Monoclinic Ge5Se4Te from first principles

The starting structure is that of GeSe (Fm-3m), with 1/5 of the Se replaced by Te in one ordered arrangement.

VASP relaxed the cell in r2SCAN, with PBE PAW potentials (Ge_d, Se, Te), a 500 eV cutoff, Gaussian smearing of 0.02 eV. A copy was also relaxed with PBEsol (GPAW), the machine-learned potential PET-OMat-S and LAK (VASP).

Computing times, on virtual CPUs of a shared AMD EPYC server
Method | k-points | One run
r2SCAN (VASP) | 6×6×6 | not given
r2SCAN (GPAW) | 6×6×6 | 7.1 min on 8 CPUs
PBEsol (GPAW) | 6×6×6 | 3 min on 8 CPUs
LAK (VASP) | 6×6×6 | not given
PET-OMat-S | n/a | under 1 s on 1 CPU
One run is the wall time to compute the 10-atom cell from scratch, at fixed geometry with those k-points, plus any analysis of its bands, orbitals and charges, which differs between methods.

A machine-learned potential finds that this structure, once disturbed, distorts and gains at least 22 meV per atom. Spin-orbit coupling is left out of the properties listed below, though the crystal holds Te.

The crystal is monoclinic (C2/m). Its primitive cell in POSCAR format:
Ge5Se4Te
1.0
0 -4.0266 0
-6.6683 2.0133 0.0004
-1.8181 2.0133 -8.6087
Ge Se Te
5 4 1
Direct
0.2946 0.394 0.1951
0.0992 0.8148 0.3835
0.9008 0.1852 0.6165
0.7054 0.606 0.8049
0.5 0 0
0.2982 0.888 0.7084
0.0941 0.2939 0.8943
0.9059 0.7061 0.1057
0.7018 0.112 0.2916
0.5 0.5 0.5

At 0 K, PET-OMat-S finds it unstable, with imaginary vibration at the zone centre (down to 103i cm⁻¹).

Property | r2SCAN | PBEsol | PET-OMat-S | LAK
Band gap (eV) | 0.17 | 0.00 | n/a | 0.40
Formation energy (eV/atom) | −0.102 | −0.212 | −0.171 | 0.004
Volume per atom (Å³) | 23.11 | 22.23 | 23.66 | 25.79
Bulk modulus (GPa) | n/a | n/a | 48 | n/a
Harmonic-mean hole mass (m_e) | n/a | n/a | n/a | 0.06

The r2SCAN gap is so narrow that the bands may be crossed or inverted.